Hexagonal Zr3IrRhNiAl3 from first principles

This crystal was built from Zr3IrCoNiAl3 (P-6) by replacing Co by Rh.

Method
We optimised the atoms and lattice with plane-wave r2SCAN in our DFT code, keeping the symmetry. For comparison we relaxed it with the hybrid HSE06 (our DFT code) and PBEsol (our DFT code).

Computing times, on virtual CPUs of a shared AMD EPYC server
Method | k-points | One run
r2SCAN (our DFT code) | 5×5×10 | 40 s on 1 CPU
PBEsol (our DFT code) | 5×5×10 | 33 s on 1 CPU
TPSS (VASP) | 5×5×10 | not given
HSE06 (our DFT code) | 5×5×10 | 63 s on 6 CPUs
One run is the wall time to compute the 9-atom cell from scratch, at fixed geometry with those k-points, plus any analysis of its bands, orbitals and charges, which differs between methods.

The properties listed below are for a state with no moment on Ni. The resistivity is only the part that phonons cause in a perfect, ordered crystal, by the Boltzmann equation with harmonic phonons and no thermal expansion. In tests, half of 74 compounds measured 1.1 to 2 times r2SCAN's value, or 1.2 to 2.1 times PBEsol's, in part from their defects. A quarter measured more, carbides often several times as much, and a few about a third less than was computed. Spin-orbit coupling is left out, and can matter with Ir: in tests with Ta, W, Re, Ir and Pt, leaving it out put the resistivity 4 to 36% low. The mean over directions is the inverse of the mean conductivity, and is near a polycrystal's value. HSE06 tends to make a metal's bands too wide and its moments too large, so a GGA is often nearer to measurement. The density of states is a broadened average over interpolated bands, and can be 20% or more from the value at the Fermi level itself.

Properties
Property | r2SCAN | HSE06 | PBEsol
Formation energy (eV/atom) | −0.885 | −0.953 | −0.823
Volume per atom (Å³) | 16.76 | 16.65 | 16.46
Resistivity from phonons at 300 K (mean over directions), in μΩ cm | 44.4 | n/a | 50.5
Bulk modulus (GPa) | n/a | n/a | 162
Density of states at E_F (states/eV per atom) | 0.44 | 0.37 | 0.48
Highest phonon at Γ (cm⁻¹) | n/a | n/a | 316

It has no band gap in r2SCAN. It has none in HSE06 either.

Stability
At 0 K, r2SCAN finds no imaginary vibration in a supercell of 144 atoms.

Structure
Hexagonal, P-6 (No. 174), with a = 7.100 Å, c = 3.455 Å
Al 3k (0.0880, 0.4214, 1/2)
Rh 1b (0, 0, 1/2)
Ni 1c (1/3, 2/3, 0)
Zr 3j (0.3335, 0.2620, 0)
Ir 1f (2/3, 1/3, 1/2)